Relaxed structures: Li2AuSb

A uniaxial stress strained Li2AuSb along [111]. Positive strain is tensile. The atoms and the rest of the lattice relaxed, so that the only stress is the imposed one.

Li2AuSb (F-43m), +0.8% uniaxial strain along [111], relaxed in r2SCAN (VASP):
{"group": "R3m", "cell": {"a": 4.621, "c": 11.426}, "sites": [["Au", "3a", 0, 0, 0.7507], ["Li", "3a", 0, 0, 0.2499], ["Li", "3a", 0, 0, 0.4996], ["Sb", "3a", 0, 0, 0.9999]]}

Li2AuSb (F-43m), +0.8% uniaxial strain along [111], relaxed in PBEsol (VASP):
{"group": "R3m", "cell": {"a": 4.594, "c": 11.361}, "sites": [["Au", "3a", 0, 0, 0.2493], ["Li", "3a", 0, 0, 0.5001], ["Li", "3a", 0, 0, 0.7505], ["Sb", "3a", 0, 0, 0.0001]]}

Li2AuSb (F-43m), +1.6% uniaxial strain along [111], relaxed in r2SCAN (VASP):
{"group": "R3m", "cell": {"a": 4.614, "c": 11.516}, "sites": [["Au", "3a", 0, 0, 0.2486], ["Li", "3a", 0, 0, 0.5003], ["Li", "3a", 0, 0, 0.7508], ["Sb", "3a", 0, 0, 0.0003]]}

Li2AuSb (F-43m), +1.6% uniaxial strain along [111], relaxed in PBEsol (VASP):
{"group": "R3m", "cell": {"a": 4.587, "c": 11.451}, "sites": [["Au", "3a", 0, 0, 0.7515], ["Li", "3a", 0, 0, 0.249], ["Li", "3a", 0, 0, 0.4996], ["Sb", "3a", 0, 0, 0]]}

Li2AuSb (F-43m), +2.4% uniaxial strain along [111], relaxed in r2SCAN (VASP) (doubtful):
{"group": "R3m", "cell": {"a": 4.608, "c": 11.607}, "sites": [["Au", "3a", 0, 0, 0.7519], ["Li", "3a", 0, 0, 0.249], ["Li", "3a", 0, 0, 0.4994], ["Sb", "3a", 0, 0, 0.9998]]}

Li2AuSb (F-43m), +2.4% uniaxial strain along [111], relaxed in PBEsol (VASP):
{"group": "R3m", "cell": {"a": 4.58, "c": 11.541}, "sites": [["Au", "3a", 0, 0, 0.7522], ["Li", "3a", 0, 0, 0.2485], ["Li", "3a", 0, 0, 0.4993], ["Sb", "3a", 0, 0, 0]]}

Li2AuSb (F-43m), +2.4% uniaxial strain along [111], relaxed in LAK (VASP):
{"group": "R3m", "cell": {"a": 4.687, "c": 11.786}, "sites": [["Au", "3a", 0, 0, 0.7569], ["Li", "3a", 0, 0, 0.2468], ["Li", "3a", 0, 0, 0.4958], ["Sb", "3a", 0, 0, 0.0005]]}

Li2AuSb (F-43m), +2.4% uniaxial strain along [111], other dimensions held, relaxed in r2SCAN (VASP):
{"group": "R3m", "cell": {"a": 4.628, "c": 11.607}, "sites": [["Au", "3a", 0, 0, 0.7516], ["Li", "3a", 0, 0, 0.249], ["Li", "3a", 0, 0, 0.4995], ["Sb", "3a", 0, 0, 0.9999]]}

Li2AuSb (F-43m), +2.4% uniaxial strain along [111], other dimensions held, relaxed in PBEsol (VASP):
{"group": "R3m", "cell": {"a": 4.601, "c": 11.541}, "sites": [["Au", "3a", 0, 0, 0.7518], ["Li", "3a", 0, 0, 0.2488], ["Li", "3a", 0, 0, 0.4993], ["Sb", "3a", 0, 0, 0.0001]]}
